Computed properties of RuW2AlN4 (P3m1)

RuW2AlN4 was derived from NbW2AlN4 (P3m1; itself made from WN by substitution) by replacing Nb by Ru.

r2SCAN: meta-GGA DFT (our DFT code), gave the structure
HSE06: hybrid DFT (our DFT code), relaxed for itself
PBEsol: plane-wave DFT (our DFT code), relaxed for itself
PET-OMat-S: machine-learned potential, relaxed for itself

Computing times, on virtual CPUs of a shared AMD EPYC server
Method | k-points | One run
r2SCAN (our DFT code) | 14×14×3 | 55 s on 1 CPU
r2SCAN (VASP) | 14×14×3 | not given
PBEsol (our DFT code) | 14×14×3 | 38 s on 1 CPU
r2SCAN+SOC (our DFT code) | 14×14×3 | 1.9 min on 1 CPU
mBEEF (VASP) | 14×14×3 | not given
HSE06 (our DFT code) | 11×11×3 | 62 s on 4 CPUs
PET-OMat-S | n/a | under 1 s on 1 CPU
PBEsol+DMFT (w2dynamics) | 18×18×4 | not given
One run is the wall time to compute the 8-atom cell from scratch, at fixed geometry with those k-points, plus any analysis of its bands, orbitals and charges, which differs between methods. DMFT's k-points and times are for primitive cells, which can have fewer atoms, and one run covers its bands and all the iterations of its loop.

HSE06 tends to make a metal's bands too wide and its moments too large, so a GGA is often nearer to measurement. The density of states is a broadened average over interpolated bands, and can be 20% or more from the value at the Fermi level itself.

The crystal is trigonal (P3m1). Its primitive cell in extended XYZ format, in Å:
8
Lattice="2.984 0 0 -1.492 2.5842 0 0 0 11.7857" pbc="T T T"
N 1.492 0.861 11.668
N 0 0 3.134
N 1.492 0.861 5.959
N 0 0 9.16
Al 0 0 11.043
Ru 0 0 5.128
W 1.492 0.861 1.93
W 1.492 0.861 7.96

Property | r2SCAN | HSE06 | PBEsol | PET-OMat-S
Formation energy (eV/atom) | −0.332 | −0.193 | −0.334 | −0.323
Volume per atom (Å³) | 11.36 | 11.23 | 11.22 | 11.54
Bulk modulus (GPa) | n/a | n/a | 266 | 230
Density of states at E_F (states/eV per atom) | 0.53 | 0.38 | 0.53 | n/a
Shear modulus (GPa) | n/a | n/a | 66 | 57
Debye temperature from elasticity (K) | n/a | n/a | 382 | 357
Highest phonon at Γ (cm⁻¹) | n/a | n/a | 798 | 832

It has no band gap in r2SCAN. It has none in HSE06 either. Dynamical mean-field theory (PBEsol+DMFT in w2dynamics; U = 4.8 eV and J = 0.62 eV on Ru d; a static U of 6 eV on N p) describes the paramagnet at 600 K. Such results depend on U and J, and some true Mott insulators stay metals. The paramagnet is a Fermi liquid. It has a mass enhancement of 1.0 and no large unscreened d moment.

At 0 K, PBEsol finds an imaginary vibration in a supercell of 400 atoms, which may only come from too few k-points.